Orthorhombic Ti4PtNiAl6 from first principles

The starting structure is that of TiAl2 (I4_1/amd), with 1/8 of the Al replaced by Ni and 1/8 of the Al replaced by Pt in one ordered arrangement.

Method
We optimised the atoms and lattice with plane-wave r2SCAN in our DFT code, keeping the symmetry. For comparison we relaxed it with the hybrid HSE06 (our DFT code) and the machine-learned potential MACE-MPA-0.

Computing times, on virtual CPUs of a shared AMD EPYC server
Method | k-points | One run
r2SCAN (our DFT code) | 8×8×8 | 3.3 min on 1 CPU
r2SCAN (VASP) | 8×8×8 | not given
mBEEF (VASP) | 8×8×8 | not given
r2SCAN+rVV10 (our DFT code) | 8×8×8 | 2.1 min on 1 CPU
HSE06 (our DFT code) | 8×8×8 | 3.1 min on 12 CPUs
MACE-MPA-0 | n/a | under 1 s on 1 CPU
One run is the wall time to compute the 12-atom cell from scratch, at fixed geometry with those k-points, plus any analysis of its bands, orbitals and charges, which differs between methods.

The properties listed below are for a state with no moment on Ni. HSE06 tends to make a metal's bands too wide and its moments too large, so a GGA is often nearer to measurement. The density of states is a broadened average over interpolated bands, and can be 20% or more from the value at the Fermi level itself. The k-mesh alone can make changes of about 3% in the density of states, so its trend here is hardly resolved.

Structure
Orthorhombic, Imm2 (No. 44), with a = 3.887 Å, b = 3.906 Å, c = 23.792 Å
Al 2a (0, 0, 0.4212), 2a (0, 0, 0.2467), 2a (0, 0, 0.7476), 2b (0, 1/2, 0.3378), 2b (1/2, 0, 0.0013), 2a (0, 0, 0.5811)
Ti 2b (1/2, 0, 0.1662), 2a (0, 0, 0.9221), 2b (1/2, 0, 0.3298), 2a (0, 0, 0.0794)
Ni 2b (0, 1/2, 0.0001)
Pt 2b (0, 1/2, 0.1666)

Properties
Formation energy (eV/atom): r2SCAN gives −0.578, HSE06 gives −0.586, MACE-MPA-0 gives −0.540
Volume per atom (Å³): r2SCAN gives 15.05, HSE06 gives 15.02, MACE-MPA-0 gives 15.20
Bulk modulus (GPa): MACE-MPA-0 gives 139
Density of states within 0.4 eV of E_F (states/eV per atom): r2SCAN gives 0.66, HSE06 gives 0.46

It has no band gap in r2SCAN, and the states at the Fermi level are mainly Ti d. It has none in HSE06 either. The force field EAM disagrees on the bulk modulus, giving 102 GPa.

Stability
At 0 K, MACE-MPA-0 finds no imaginary vibration in a supercell of 48 atoms.